Relaxed structures: AgAlSe2

In AgAlSe2, a fraction x of the Al atoms was replaced by B. Every composition used one cell of 8 atoms with 2 of these sites, and the atoms and the lattice relaxed.

Ag2AlBSe4 (I-4), relaxed in LDA (ABINIT):
{"group": "I-4", "cell": {"a": 5.678, "c": 10.241}, "sites": [["Ag", "2a", 0, 0, 0], ["Ag", "2c", 0, 0.5, 0.25], ["Al", "2b", 0, 0, 0.5], ["B", "2d", 0, 0.5, 0.75], ["Se", "8g", 0.1987, 0.7222, 0.636]]}
